Crystal record: HfAg3 (P63/mmc)

HfAg3 was built from HfPd3 (P63/mmc) by replacing Pd by Ag.

How was it computed?
r2SCAN: meta-GGA DFT (our DFT code), gave the structure
PBEsol: plane-wave DFT (our DFT code), relaxed for itself
PET-OMat-S: machine-learned potential, relaxed for itself
LDA (VWN): all-electron DFT (FLEUR), at the r2SCAN geometry

Computing times, on virtual CPUs of a shared Intel Xeon (Granite Rapids) server
Method | k-points | One run
r2SCAN (our DFT code) | 7×7×4 | 3.7 min on 2 CPUs
r2SCAN (VASP) | 7×7×4 | not given
PBEsol (our DFT code) | 7×7×4 | 3.4 min on 1 CPU
LDA (VWN) (FLEUR) | 7×7×4 | not given
r2SCAN+SOC (our DFT code) | 7×7×4 | 7.3 min on 6 CPUs
PET-OMat-S | n/a | under 1 s on 1 CPU
One run is the wall time to compute the 16-atom cell from scratch, at fixed geometry with those k-points, plus any analysis of its bands, orbitals and charges, which differs between methods.

The density of states is a broadened average over interpolated bands, and can be 20% or more from the value at the Fermi level itself.

Where are the atoms?
The crystal is hexagonal (P63/mmc). Its primitive cell in POSCAR format:
HfAg3
1.0
6.0088 0 0
-3.0044 5.2038 0
0 0 9.4347
Ag Hf
12 4
Direct
0.1662 0.3324 0.75
0.8338 0.1662 0.25
0.3324 0.1662 0.25
0.6676 0.8338 0.75
0.5 0 0
0.5 0.5 0.5
0 0.5 0.5
0 0.5 0
0.5 0.5 0
0.5 0 0.5
0.8338 0.6676 0.25
0.1662 0.8338 0.75
0.6667 0.3333 0.75
0.3333 0.6667 0.25
0 0 0.5
0 0 0

What is known of its stability?
At 0 K, PBEsol finds no imaginary vibration at the zone centre. In r2SCAN it is unstable against its elements.

What does the calculation predict?
Formation energy (eV/atom): r2SCAN gives 0.191, PBEsol gives 0.126, PET-OMat-S gives 0.128
Volume per atom (Å³): r2SCAN gives 18.44, PBEsol gives 17.93, PET-OMat-S gives 18.89
Bulk modulus (GPa): PET-OMat-S gives 104
Density of states within 0.4 eV of E_F (states/eV per atom): r2SCAN gives 0.87, PBEsol gives 0.92, LDA (VWN) gives 0.95
Highest phonon at Γ (cm⁻¹): PBEsol gives 159, PET-OMat-S gives 158

It has no band gap in r2SCAN.